Relaxed structures: Mn2GeSe4

Films of Mn2GeSe4 with (101) faces were cut to different thicknesses. Each has the bulk's composition, and bare surfaces. Indices refer to the conventional cell of the ordered crystal (I-42m). The in-plane lattice was held at the bulk's, and all atoms relaxed.

Mn2GeSe4 (I-42m), spin-polarized, not the ground state, relaxed in r2SCAN (VASP):
{"group": "I-42m", "cell": {"a": 6.011, "c": 10.425}, "sites": [["Ge", "2a", 0, 0, 0], ["Mn", "4d", 0, 0.5, 0.25], ["Se", "8i", 0.2404, 0.2404, 0.8848]]}

Mn2GeSe4 (I-42m), spin-polarized, not the ground state, relaxed in PBEsol (Quantum ESPRESSO):
{"group": "I-42m", "cell": {"a": 5.78, "c": 10.591}, "sites": [["Ge", "2a", 0, 0, 0], ["Mn", "4d", 0, 0.5, 0.25], ["Se", "8i", 0.2482, 0.2482, 0.3852]]}

The (101) surface of Mn2GeSe4 (I-42m), 5.1 Å film, spin-polarized, not the ground state, relaxed in r2SCAN (VASP):
7
Lattice="6.0112 0 0 -3.0056 6.0151 0 0 0 16.721" pbc="T T F"
Se 1.599 3.021 6.587
Se 4.905 0.78 7.664
Mn 2.491 1.076 8.165
Ge 0.043 2.748 8.361
Mn 2.491 4.419 8.556
Se -1.106 4.715 9.057
Se 1.599 2.474 10.134

The (101) surface of Mn2GeSe4 (I-42m), 5.1 Å film, spin-polarized, not the ground state, relaxed in PBEsol (Quantum ESPRESSO):
7
Lattice="5.78 0 0 -2.89 6.0326 0 0 0 16.721" pbc="T T F"
Se 1.584 3.07 6.602
Se 4.731 0.724 7.616
Mn 2.356 1.087 8.124
Ge -0.002 2.756 8.361
Mn 2.356 4.424 8.597
Se -1.049 4.787 9.105
Se 1.584 2.441 10.119

The (101) surface of Mn2GeSe4 (I-42m), 10.1 Å film, spin-polarized, not the ground state, relaxed in r2SCAN (VASP):
14
Lattice="6.0112 0 0 -3.0056 6.0151 0 0 0 21.7918" pbc="T T F"
Se 1.342 2.944 6.307
Se 4.582 0.765 7.6
Mn 2.713 4.528 7.585
Ge 0.085 2.504 8.191
Se -1.295 4.284 9.008
Mn 3.083 0.328 9.608
Se 1.513 2.258 10.093
Se 1.513 5.985 11.699
Mn 0.077 1.9 12.184
Se -1.295 3.959 12.784
Ge 0.085 5.739 13.601
Se 1.576 1.463 14.192
Mn 2.713 3.714 14.206
Se 1.342 5.299 15.485

The (101) surface of Mn2GeSe4 (I-42m), 10.1 Å film, spin-polarized, not the ground state, relaxed in PBEsol (Quantum ESPRESSO):
14
Lattice="5.78 0 0 -2.89 6.0326 0 0 0 21.7918" pbc="T T F"
Se 1.332 3.152 6.373
Se 4.34 0.917 7.581
Mn 2.576 4.752 7.682
Ge 0.081 2.637 8.255
Se -1.282 4.415 9.131
Mn 2.994 0.396 9.62
Se 1.518 2.325 10.156
Se 1.518 5.942 11.635
Mn 0.104 1.839 12.172
Se -1.282 3.851 12.661
Ge 0.081 5.63 13.537
Mn 2.576 3.515 14.11
Se 1.45 1.317 14.211
Se 1.332 5.115 15.419

The (101) surface of Mn2GeSe4 (I-42m), 15.2 Å film, spin-polarized, not the ground state, relaxed in r2SCAN (VASP):
21
Lattice="6.0112 0 0 -3.0056 6.0151 0 0 0 26.8625" pbc="T T F"
Se 1.282 2.829 6.236
Se 4.544 0.601 7.517
Mn 2.656 4.352 7.587
Ge 0.034 2.347 8.113
Se -1.335 4.11 8.994
Mn 3.046 0.17 9.526
Se 1.49 2.11 9.994
Se 1.533 5.789 11.566
Mn 0.074 1.74 12.088
Se -1.351 3.719 12.831
Ge 0.096 5.495 13.431
Se 1.654 1.256 14.032
Mn 3.08 3.235 14.775
Se 1.533 5.201 15.297
Se 4.496 2.866 16.868
Mn 0.041 4.805 17.336
Se 1.67 0.865 17.869
Ge 3.04 2.628 18.75
Mn 5.662 0.624 19.275
Se 1.538 4.374 19.346
Se 4.288 2.146 20.627

The (101) surface of Mn2GeSe4 (I-42m), 15.2 Å film, spin-polarized, not the ground state, relaxed in PBEsol (Quantum ESPRESSO):
21
Lattice="5.78 0 0 -2.89 6.0326 0 0 0 26.8625" pbc="T T F"
Se 1.251 3.133 6.352
Se 4.301 0.794 7.551
Mn 2.486 4.604 7.819
Ge 0.012 2.542 8.217
Se -1.318 4.294 9.208
Mn 2.954 0.3 9.592
Se 1.5 2.256 10.082
Se 1.562 5.844 11.548
Mn 0.088 1.802 12.097
Se -1.336 3.722 12.818
Ge 0.119 5.511 13.431
Se 1.554 1.267 14.045
Mn 2.978 3.188 14.765
Se 1.562 5.178 15.315
Se 4.39 2.734 16.78
Mn 0.064 4.69 17.27
Se 1.572 0.696 17.655
Ge 2.902 2.448 18.646
Mn 5.376 0.385 19.044
Se 1.411 4.196 19.311
Se 4.141 1.857 20.511
